Al4Sb3Se (Pmm2)

Al4Sb3Se was modelled from Sc4Sb3Se (Pmm2) by replacing Sc by Al.

The geometry is from r2SCAN (our DFT code, 500 eV cutoff) under symmetry constraints. Values from PBEsol (our DFT code), the machine-learned potential SevenNet-l3i5 and LDA (VASP) follow a separate relaxation.

Computing times, on virtual CPUs of a shared AMD EPYC server
Method | k-points | One run
r2SCAN (our DFT code) | 9×5×5 | 69 s on 1 CPU
PBEsol (our DFT code) | 9×5×5 | 38 s on 1 CPU
LDA (VASP) | 9×5×5 | not given
r2SCAN+SOC (our DFT code) | 9×5×5 | 1.9 min on 2 CPUs
r2SCAN-L (VASP) | 9×5×5 | not given
HSE06 (our DFT code) | 7×4×4 | 2.6 min on 2 CPUs
SevenNet-l3i5 | n/a | under 1 s on 1 CPU
One run is the wall time to compute the 8-atom cell from scratch, at fixed geometry with those k-points, plus any analysis of its bands, orbitals and charges, which differs between methods.

A machine-learned potential finds that this structure, once disturbed, distorts and gains at least 8 meV per atom. The density of states is a broadened average over interpolated bands, and can be 20% or more from the value at the Fermi level itself.

Orthorhombic, Pmm2 (No. 25), with a = 4.025 Å, b = 6.434 Å, c = 6.976 Å
Al 2g (0, 0.248, 0.996), 2h (1/2, 0.244, 0.491)
Se 1d (1/2, 1/2, 0.166)
Sb 1a (0, 0, 0.321), 1b (0, 1/2, 0.658), 1c (1/2, 0, 0.834)

Property | Method and value
Formation energy (eV/atom) | r2SCAN gives −0.114, PBEsol gives −0.117, SevenNet-l3i5 gives −0.072, LDA gives −0.131
Volume per atom (Å³) | r2SCAN gives 22.58, PBEsol gives 22.21, SevenNet-l3i5 gives 23.11, LDA gives 21.94
Bulk modulus (GPa) | PBEsol gives 69
Density of states at E_F (states/eV per atom) | r2SCAN gives 0.23, PBEsol gives 0.30, LDA gives 0.31
Highest phonon at Γ (cm⁻¹) | r2SCAN gives 326, PBEsol gives 301, SevenNet-l3i5 gives 238

It has no band gap in r2SCAN, and the states at the Fermi level are mainly Al s and Sb p. It has none in HSE06 either.

At 0 K, r2SCAN finds it unstable, with imaginary vibration at the zone centre (down to 30i cm⁻¹), though PBEsol finds no imaginary vibration at the zone centre.